Sc4SbAs3 (Pm-3m)

This crystal was built from ScSb (Fm-3m) by replacing 75% of the Sb by As in an ordered pattern.

Method
VASP relaxed the cell in PBEsol, with PBE PAW potentials (Sc_sv, As, Sb), a 450 eV cutoff, Gaussian smearing of 0.1 eV. A copy was also relaxed with the machine-learned potential PET-OMAD-S.

Computing times, on virtual CPUs of a shared Intel Xeon server
Method | k-points | One run
PBEsol (VASP) | 7×7×7 | 67 s on 1 CPU
PET-OMAD-S | n/a | under 1 s on 1 CPU
One run is the wall time to compute the 8-atom cell from scratch, at fixed geometry with those k-points, plus any analysis of its bands, orbitals and charges, which differs between methods.

The thermal expansion is from quasi-harmonic theory to first order, for the perfect crystal. Against 85 measured crystals, PBEsol's mean coefficient was typically 8% off in insulators and 12% in metals, mostly too low, and one time in ten a quarter off or more. The phonons were computed in supercells, with k-meshes of their own. The learned potential's expansion is only a rough guide: typically 10% off PBEsol's, and at times a third or more. The heat capacity is that of harmonic phonons and any free electrons at the static lattice, with the work of expansion. Against 97 measured crystals, PBEsol's heat capacity was typically 1.5% off, and one time in ten 5% or more. A review of the runs doubts the mean linear thermal expansion coefficient at 300 K from PBEsol (VASP), as the k-mesh, or the interpolation on it, may be too coarse.

Structure
The crystal is cubic (Pm-3m). Its primitive cell in extended XYZ format, in Å:
8
Lattice="0 0 -5.526 0 -5.526 0 -5.526 0 0" pbc="T T T"
Sc 0 0 0
Sc -2.763 -2.763 0
Sc -2.763 0 -2.763
Sc 0 -2.763 -2.763
As -2.763 -2.763 -2.763
As 0 0 -2.763
As -2.763 0 0
Sb 0 -2.763 0

Properties
Method | Formation energy (eV/atom) | Volume per atom (Å³) | Mean linear thermal expansion coefficient at 300 K (10⁻⁶/K) | Heat capacity at constant pressure at 300 K (J/(K·mol of atoms))
PBEsol | −1.251 | 21.09 | 11.1 | 23.7
PET-OMAD-S | n/a | 21.08 | 9.9 | 23.7

It has no band gap in PBEsol.

Stability
At 0 K, PBEsol finds no imaginary vibration at the zone centre. Its PBEsol energy of mixing from ScSb and ScAs in the Fm-3m structure is +51 meV/atom.